Relaxed structures: InGa3N2As2

The amount of O in InGa3N2As2 was varied, by putting it in place of one N atom (next to 4 Ga) in cells of 32 and 16 atoms. In each cell the atoms and the lattice relaxed.

InGa3N2As2 (R3m), relaxed in r2SCAN+D3(BJ)-ATM:
{"group": "R3m", "cell": {"a": 3.635, "c": 37.041}, "sites": [["As", "3a", 0, 0, 0.0532], ["As", "3a", 0, 0, 0.8117], ["Ga", "3a", 0, 0, 0.2545], ["Ga", "3a", 0, 0, 0.7468], ["Ga", "3a", 0, 0, 0.987], ["In", "3a", 0, 0, 0.5161], ["N", "3a", 0, 0, 0.3068], ["N", "3a", 0, 0, 0.5738]]}

InGa3N2As2 (R3m), relaxed in HSE06:
{"group": "R3m", "cell": {"a": 3.644, "c": 37.234}, "sites": [["As", "3a", 0, 0, 0.1879], ["As", "3a", 0, 0, 0.9468], ["Ga", "3a", 0, 0, 0.0131], ["Ga", "3a", 0, 0, 0.2531], ["Ga", "3a", 0, 0, 0.7454], ["In", "3a", 0, 0, 0.4837], ["N", "3a", 0, 0, 0.4265], ["N", "3a", 0, 0, 0.6934]]}

InGa3N2As2 (R3m), relaxed in HSE12:
{"group": "R3m", "cell": {"a": 3.634, "c": 37.159}, "sites": [["As", "3a", 0, 0, 0.1879], ["As", "3a", 0, 0, 0.9468], ["Ga", "3a", 0, 0, 0.0131], ["Ga", "3a", 0, 0, 0.2531], ["Ga", "3a", 0, 0, 0.7454], ["In", "3a", 0, 0, 0.4837], ["N", "3a", 0, 0, 0.4265], ["N", "3a", 0, 0, 0.6934]]}

O substituting for N (next to 4 Ga) in InGa3N2As2 (R3m), 25% O, spin-polarized, relaxed in r2SCAN:
16
Lattice="-1.8518 3.2075 0 1.8518 3.2075 0 0 -2.1383 -24.5825" pbc="T T T"
Ga 0 4.277 -24.112
N 0 2.138 -23.618
Ga 0 2.138 -21.686
N 0 0 -21.168
In 0 0 -19.03
As 0 4.277 -17.657
Ga 0 4.277 -15.227
As 0 2.138 -14.251
Ga 0 2.138 -11.756
O 0 0 -11.291
Ga 0 0 -9.35
N 0 4.277 -8.888
In 0 4.277 -6.735
As 0 2.138 -5.379
Ga 0 2.138 -2.956
As 0 0 -1.995

O substituting for N (next to 4 Ga) in InGa3N2As2 (R3m), 25% O, spin-polarized, relaxed in PBEsol:
16
Lattice="-1.8419 3.1903 0 1.8419 3.1903 0 0 -2.1269 -24.6307" pbc="T T T"
Ga 0 4.254 -24.147
N 0 2.127 -23.662
Ga 0 2.127 -21.723
N 0 0 -21.216
In 0 0 -19.079
As 0 4.254 -17.694
Ga 0 4.254 -15.265
As 0 2.127 -14.27
Ga 0 2.127 -11.779
O 0 0 -11.316
Ga 0 0 -9.361
N 0 4.254 -8.909
In 0 4.254 -6.76
As 0 2.127 -5.386
Ga 0 2.127 -2.965
As 0 0 -1.986

O substituting for N (next to 4 Ga) in InGa3N2As2 (R3m), 25% O, spin-polarized, relaxed in r2SCAN+D3(BJ)-ATM:
16
Lattice="-1.8446 3.195 0 1.8446 3.195 0 0 -2.13 -24.5066" pbc="T T T"
Ga 0 4.26 -24.037
N 0 2.13 -23.546
Ga 0 2.13 -21.617
N 0 0 -21.104
In 0 0 -18.97
As 0 4.26 -17.596
Ga 0 4.26 -15.177
As 0 2.13 -14.199
Ga 0 2.13 -11.717
O 0 0 -11.265
Ga 0 0 -9.322
N 0 4.26 -8.868
In 0 4.26 -6.718
As 0 2.13 -5.361
Ga 0 2.13 -2.949
As 0 0 -1.986

O substituting for N (next to 4 Ga) in InGa3N2As2 (R3m), 25% O, spin-polarized, relaxed in HSE06:
16
Lattice="-1.8493 3.203 0 1.8493 3.203 0 0 -2.1353 -24.6756" pbc="T T T"
Ga 0 4.271 -24.196
N 0 2.135 -23.703
Ga 0 2.135 -21.77
N 0 0 -21.243
In 0 0 -19.113
As 0 4.271 -17.739
Ga 0 4.271 -15.297
As 0 2.135 -14.308
Ga 0 2.135 -11.798
O 0 0 -11.323
Ga 0 0 -9.382
N 0 4.271 -8.907
In 0 4.271 -6.765
As 0 2.135 -5.402
Ga 0 2.135 -2.969
As 0 0 -1.996

O substituting for N (next to 4 Ga) in InGa3N2As2 (R3m), 25% O, spin-polarized, relaxed in HSE12:
16
Lattice="-1.8497 3.2038 0 1.8497 3.2038 0 0 -2.1359 -24.5377" pbc="T T T"
Ga 0 4.272 -24.107
N 0 2.136 -23.579
Ga 0 2.136 -21.669
N 0 0 -21.139
In 0 0 -19.013
As 0 4.272 -17.647
Ga 0 4.272 -15.207
As 0 2.136 -14.227
Ga 0 2.136 -11.716
O 0 0 -11.235
Ga 0 0 -9.292
N 0 4.272 -8.834
In 0 4.272 -6.678
As 0 2.136 -5.381
Ga 0 2.136 -2.972
As 0 0 -2.01
